Relaxed structures: Si3N4

The amount of O in Si3N4 was varied, by putting it in place of one N atom (site 1 of 2) in cells of 28 and 14 atoms. In each cell the atoms and the lattice relaxed.

O substituting for N (site 1 of 2) in Si3N4 (P63/m), 6.25% O, spin-polarized, relaxed in PBEsol (VASP):
28
Lattice="0 0 5.8481 -3.8285 6.6327 0 -3.8116 -6.6229 0" pbc="T T T"
N -4.861 -4.446 0.952
N -1.363 -1.988 0.952
N -5.238 -0.196 0.952
Si -2.453 1.156 0.952
Si -5.427 1.537 0.952
N -3.826 2.212 0.952
Si -3.599 3.934 0.952
Si -4.003 -3.911 2.348
N -3.818 -2.197 2.412
Si -2.215 -1.528 2.405
Si -5.2 -1.147 2.415
N -2.402 0.207 2.418
N -6.266 1.981 2.417
N -2.79 4.437 2.418
O -4.848 -4.445 3.876
N -1.379 -1.978 3.876
N -5.221 -0.192 3.876
Si -2.489 1.138 3.876
Si -5.427 1.54 3.876
N -3.827 2.225 3.876
Si -3.615 3.954 3.876
N -3.818 -2.197 5.34
Si -2.215 -1.528 5.348
Si -5.2 -1.147 5.338
N -2.402 0.207 5.335
N -6.266 1.981 5.335
N -2.79 4.437 5.334
Si -4.003 -3.911 5.404
